Crystal record: Zn3CdHg6S2Te8 (Cm)

This crystal was derived from Cd2Hg3STe4 (R3m; itself made from HgTe by substitution) by replacing 75% of the Cd by Zn in an ordered pattern.

How was it computed?
We optimised the atoms and lattice with plane-wave r2SCAN in VASP, keeping the symmetry. For comparison we relaxed it with PBEsol (VASP) and the machine-learned potential PET-OMat-S.

Computing times, on virtual CPUs of a shared Intel Xeon server
Method | k-points | One run
r2SCAN (VASP) | 5×3×5 | 8.5 min on 16 CPUs
PBEsol (VASP) | 5×3×5 | 3.4 min on 8 CPUs
HSE06 (VASP) | 3×2×3 | 27 min on 16 CPUs
PET-OMat-S | n/a | under 1 s on 1 CPU
One run is the wall time to compute the 20-atom cell from scratch, at fixed geometry with those k-points, plus any analysis of its bands, orbitals and charges, which differs between methods.

A machine-learned potential finds that this structure, once disturbed, distorts and gains at least 6 meV per atom. The formation energy's elemental references include the S8 molecule.

What does the calculation predict?
Property | r2SCAN | PBEsol | PET-OMat-S
Formation energy (eV/atom) | −0.343 | −0.250 | −0.278
Volume per atom (Å³) | 31.34 | 30.58 | 32.52

It has no band gap in r2SCAN.

What is known of its stability?
At 0 K, PET-OMat-S finds a vibration that is very soft or unstable.

Where are the atoms?
The crystal is monoclinic (Cm). Its primitive cell in extended XYZ format, in Å:
20
Lattice="2.2285 -3.8598 0 6.6718 3.852 -0.0015 -2.2293 1.2861 18.2568" pbc="T T T"
S 0.117 0.067 8.324
S 4.329 -0.074 8.265
Zn 0.023 0.013 10.649
Zn 4.41 -0.027 10.585
Zn 2.182 1.26 7.708
Cd 6.677 1.281 7.709
Te 6.654 1.268 15.418
Te 2.248 1.298 15.371
Te 2.218 -1.293 11.508
Te 4.443 2.565 11.4
Te 6.68 1.284 4.898
Te 2.225 1.285 5.055
Te 4.433 2.559 1.056
Te 2.252 -1.273 1.074
Hg 6.669 1.277 18.241
Hg 2.233 1.289 18.155
Hg 2.205 -1.3 14.32
Hg 4.475 2.584 14.211
Hg 4.414 2.548 3.854
Hg 2.269 -1.263 3.879